Relaxed structures: RhCu4Al5

Films of RhCu4Al5 with (110) faces were cut to different thicknesses. Each has the bulk's composition, and bare surfaces. Indices refer to the conventional cell of the ordered crystal (P4/m). On the cubic axes of the simpler crystal in which Cu and Rh aren't told apart, (110) is of the type {310}. The in-plane lattice was held at the bulk's, and all atoms relaxed.

The (110) surface of RhCu4Al5 (P4/m), 4.6 Å film, relaxed in r2SCAN:
10
Lattice="2.9951 0 0 0 9.3051 0 0 0 16.7172" pbc="T T F"
Cu 1.498 0.943 6.645
Al 0 5.752 6.643
Cu 1.498 7.598 7.263
Al 0 2.766 7.352
Al 0 0 8.359
Rh 1.498 4.653 8.359
Al 0 6.539 9.365
Cu 1.498 1.707 9.455
Al 0 3.553 10.074
Cu 1.498 8.362 10.072

The (110) surface of RhCu4Al5 (P4/m), 4.6 Å film, relaxed in PBEsol:
10
Lattice="2.994 0 0 0 9.2906 0 0 0 16.7172" pbc="T T F"
Al 0 5.75 6.641
Cu 1.497 0.94 6.653
Al 0 2.773 7.337
Cu 1.497 7.598 7.262
Al 0 0 8.359
Rh 1.497 4.645 8.359
Al 0 6.518 9.38
Cu 1.497 1.692 9.456
Al 0 3.54 10.076
Cu 1.497 8.351 10.064

The (110) surface of RhCu4Al5 (P4/m), 13.9 Å film, relaxed in r2SCAN:
30
Lattice="2.9951 0 0 0 9.3051 0 0 0 26.0077" pbc="T T F"
Al 0 5.786 6.577
Cu 1.498 0.943 6.692
Al 0 2.802 7.253
Cu 1.498 7.592 7.344
Rh 1.498 4.638 8.286
Al 0 0.004 8.396
Al 0 6.539 9.244
Cu 1.498 1.89 9.308
Al 0 3.745 10.148
Cu 1.498 8.331 10.271
Al 0 0.938 11.13
Cu 1.498 5.605 11.136
Cu 1.498 2.833 12.007
Al 0 7.42 12.112
Rh 1.498 0 13.004
Al 0 4.653 13.004
Al 0 1.885 13.896
Cu 1.498 6.472 14
Cu 1.498 3.7 14.872
Al 0 8.367 14.878
Cu 1.498 0.974 15.737
Al 0 5.56 15.859
Cu 1.498 7.416 16.7
Al 0 2.766 16.763
Al 0 9.301 17.612
Rh 1.498 4.667 17.722
Cu 1.498 1.713 18.663
Al 0 6.503 18.754
Cu 1.498 8.362 19.316
Al 0 3.519 19.431

The (110) surface of RhCu4Al5 (P4/m), 13.9 Å film, relaxed in PBEsol:
30
Lattice="2.994 0 0 0 9.2906 0 0 0 26.0077" pbc="T T F"
Al 0 5.774 6.573
Cu 1.497 0.94 6.713
Al 0 2.809 7.244
Cu 1.497 7.587 7.341
Rh 1.497 4.63 8.302
Al 0 0 8.406
Al 0 6.531 9.24
Cu 1.497 1.89 9.305
Al 0 3.738 10.152
Cu 1.497 8.309 10.282
Al 0 0.934 11.127
Cu 1.497 5.598 11.132
Cu 1.497 2.828 12.002
Al 0 7.404 12.12
Rh 1.497 0 13.004
Al 0 4.645 13.004
Al 0 1.886 13.888
Cu 1.497 6.463 14.006
Cu 1.497 3.692 14.876
Al 0 8.356 14.881
Cu 1.497 0.981 15.726
Al 0 5.553 15.856
Cu 1.497 7.4 16.703
Al 0 2.759 16.768
Al 0 0 17.602
Rh 1.497 4.66 17.706
Cu 1.497 1.704 18.667
Al 0 6.482 18.764
Cu 1.497 8.351 19.295
Al 0 3.516 19.435

The (110) surface of RhCu4Al5 (P4/m), 18.6 Å film, relaxed in r2SCAN:
40
Lattice="2.9951 0 0 0 9.3051 0 0 0 30.653" pbc="T T F"
Al 0 5.769 6.577
Cu 1.498 0.939 6.675
Al 0 2.791 7.246
Cu 1.498 7.576 7.337
Rh 1.498 4.614 8.283
Al 0 9.299 8.374
Al 0 6.523 9.237
Cu 1.498 1.875 9.305
Al 0 3.73 10.151
Cu 1.498 8.333 10.238
Al 0 0.924 11.124
Cu 1.498 5.591 11.15
Cu 1.498 2.808 12.013
Al 0 7.431 12.069
Al 0 4.633 12.99
Rh 1.498 9.294 13.002
Al 0 1.865 13.912
Cu 1.498 6.475 13.921
Cu 1.498 3.707 14.867
Al 0 8.358 14.859
Cu 1.498 0.946 15.786
Al 0 5.6 15.794
Al 0 2.788 16.741
Cu 1.498 7.483 16.732
Al 0 0.02 17.663
Rh 1.498 4.664 17.651
Cu 1.498 1.845 18.64
Al 0 6.527 18.584
Al 0 3.729 19.529
Cu 1.498 8.367 19.503
Cu 1.498 5.624 20.415
Al 0 0.922 20.502
Cu 1.498 2.777 21.348
Al 0 7.435 21.416
Al 0 4.659 22.279
Rh 1.498 0.038 22.37
Cu 1.498 6.381 23.316
Al 0 1.862 23.407
Cu 1.498 3.714 23.978
Al 0 8.189 24.076

The (110) surface of RhCu4Al5 (P4/m), 18.6 Å film, relaxed in PBEsol:
40
Lattice="2.994 0 0 0 9.2906 0 0 0 30.653" pbc="T T F"
Al 0 5.757 6.582
Cu 1.497 0.936 6.698
Al 0 2.796 7.241
Cu 1.497 7.572 7.339
Rh 1.497 4.606 8.305
Al 0 9.282 8.386
Al 0 6.514 9.24
Cu 1.497 1.875 9.306
Al 0 3.721 10.161
Cu 1.497 8.314 10.25
Al 0 0.921 11.124
Cu 1.497 5.583 11.153
Cu 1.497 2.798 12.016
Al 0 7.416 12.078
Al 0 4.621 12.993
Rh 1.497 9.281 13.005
Al 0 1.865 13.914
Cu 1.497 6.46 13.925
Cu 1.497 3.703 14.871
Al 0 8.344 14.859
Cu 1.497 0.943 15.782
Al 0 5.592 15.794
Al 0 2.78 16.739
Cu 1.497 7.476 16.728
Rh 1.497 4.655 17.648
Al 0 0.024 17.66
Cu 1.497 1.847 18.637
Al 0 6.52 18.575
Al 0 3.724 19.529
Cu 1.497 8.353 19.5
Cu 1.497 5.622 20.403
Al 0 0.924 20.492
Cu 1.497 2.77 21.347
Al 0 7.422 21.413
Rh 1.497 0.039 22.348
Al 0 4.654 22.267
Cu 1.497 6.364 23.314
Al 0 1.849 23.412
Cu 1.497 3.71 23.955
Al 0 8.179 24.071
